Crystal record: Cu2C2N2SeS (Cm)

This crystal was derived from CuCNS (P63mc) by replacing 50% of the S by Se in an ordered pattern.

The geometry is from HSE06 (VASP, 520 eV cutoff) under symmetry constraints. Values from r2SCAN (VASP) and the machine-learned potential PET-OMAD-S follow a separate relaxation.

Computing times, on virtual CPUs of a shared AMD EPYC server
Method | k-points | One run
HSE06 (VASP) | 3×3×3 | 16 min on 16 CPUs
r2SCAN (VASP) | 6×6×6 | 7.5 min on 16 CPUs
TASK (VASP) | 6×6×6 | 7.1 min on 16 CPUs
PET-OMAD-S | n/a | under 1 s on 1 CPU
One run is the wall time to compute the 16-atom cell from scratch, at fixed geometry with those k-points, plus any analysis of its bands, orbitals and charges, which differs between methods. Semilocal runs correct the energies, forces and stresses of HSE06 (VASP) for a coarse k-mesh, and a single run's time leaves them out.

The formation energy's elemental references include diamond-cubic C and the S8 molecule. The HSE06 k-mesh is coarse, which can put its gap about 0.1 eV off.

The crystal is monoclinic (Cm). Its primitive cell in POSCAR format:
Cu2C2N2SeS
1.0
-3.9882 0 0
0 6.9242 0.0142
-1.9941 -3.4863 -11.0768
C N Se S Cu
4 4 2 2 4
Direct
0.1364 0.1893 0.7273
0.6415 0.7008 0.7169
0.889 0.7758 0.2221
0.3891 0.2785 0.2218
0.0841 0.2328 0.8318
0.5891 0.7588 0.8218
0.8366 0.8243 0.3267
0.3366 0.3354 0.3267
0.2183 0.1188 0.5634
0.9709 0.6931 0.0581
0.7164 0.6182 0.5672
0.464 0.2021 0.072
0.9971 0.3156 0.0058
0.5019 0.8478 0.9963
0.7498 0.9037 0.5003
0.2493 0.4348 0.5014

At 0 K, PET-OMAD-S finds no imaginary vibration in a supercell of 64 atoms. In HSE06 it is unstable against its elements.

Property | HSE06 | r2SCAN | PET-OMAD-S
Band gap (eV) | 3.31 | 2.19 | n/a
Formation energy (eV/atom) | 0.140 | 0.148 | 0.216
Volume per atom (Å³) | 19.11 | 18.19 | 17.79
Bulk modulus (GPa) | n/a | n/a | 49
Harmonic-mean hole mass (m_e) | n/a | 0.68 | n/a

In HSE06 the valence edge is mainly Cu d and Se p.